Relaxed structures: Ga2B2N3As

In Ga2B2N3As, every As atom was replaced by P or Sb. Each began in the structure of Ga2B2N3As, and the atoms and the lattice relaxed within its symmetry.

Ga2B2N3P (P3m1), unstable to distortion according to a learned potential, relaxed in r2SCAN+rVV10 (VASP):
{"group": "P3m1", "cell": {"a": 2.584, "c": 16.905}, "sites": [["B", "1b", "1/3", "2/3", 0.6638], ["B", "1b", "1/3", "2/3", 0.859], ["Ga", "1b", "1/3", "2/3", 0.0586], ["Ga", "1b", "1/3", "2/3", 0.4449], ["N", "1a", 0, 0, 0.6643], ["N", "1c", "2/3", "1/3", 0.2507], ["N", "1c", "2/3", "1/3", 0.8591], ["P", "1a", 0, 0, 0.1996]]}

Ga2B2N3P (P3m1), unstable to distortion according to a learned potential, relaxed in rev-vdW-DF2 (VASP):
{"group": "P3m1", "cell": {"a": 2.601, "c": 16.696}, "sites": [["B", "1b", "1/3", "2/3", 0.6608], ["B", "1b", "1/3", "2/3", 0.8582], ["Ga", "1b", "1/3", "2/3", 0.0578], ["Ga", "1b", "1/3", "2/3", 0.4432], ["N", "1a", 0, 0, 0.6613], ["N", "1c", "2/3", "1/3", 0.2568], ["N", "1c", "2/3", "1/3", 0.8582], ["P", "1a", 0, 0, 0.2037]]}

Ga2B2N3Sb (P3m1), unstable to distortion according to a learned potential, relaxed in rev-vdW-DF2 (VASP):
{"group": "P3m1", "cell": {"a": 2.728, "c": 16.929}, "sites": [["B", "1b", "1/3", "2/3", 0.637], ["B", "1b", "1/3", "2/3", 0.8328], ["Ga", "1b", "1/3", "2/3", 0.0438], ["Ga", "1b", "1/3", "2/3", 0.4273], ["N", "1a", 0, 0, 0.6375], ["N", "1c", "2/3", "1/3", 0.3397], ["N", "1c", "2/3", "1/3", 0.8328], ["Sb", "1a", 0, 0, 0.2492]]}

Ga2B2N3Sb (P3m1), held on the lattice of Ga2B2N3As, relaxed in r2SCAN+rVV10 (VASP):
{"group": "P3m1", "cell": {"a": 2.626, "c": 16.987}, "sites": [["B", "1b", "1/3", "2/3", 0.6381], ["B", "1b", "1/3", "2/3", 0.831], ["Ga", "1b", "1/3", "2/3", 0.0423], ["Ga", "1b", "1/3", "2/3", 0.4283], ["N", "1a", 0, 0, 0.6385], ["N", "1c", "2/3", "1/3", 0.3403], ["N", "1c", "2/3", "1/3", 0.8309], ["Sb", "1a", 0, 0, 0.2507]]}

Ga2B2N3Sb (P3m1), held on the lattice of Ga2B2N3As, relaxed in rev-vdW-DF2 (VASP):
{"group": "P3m1", "cell": {"a": 2.644, "c": 16.858}, "sites": [["B", "1b", "1/3", "2/3", 0.638], ["B", "1b", "1/3", "2/3", 0.8315], ["Ga", "1b", "1/3", "2/3", 0.0426], ["Ga", "1b", "1/3", "2/3", 0.4292], ["N", "1a", 0, 0, 0.6384], ["N", "1c", "2/3", "1/3", 0.3402], ["N", "1c", "2/3", "1/3", 0.8314], ["Sb", "1a", 0, 0, 0.2489]]}
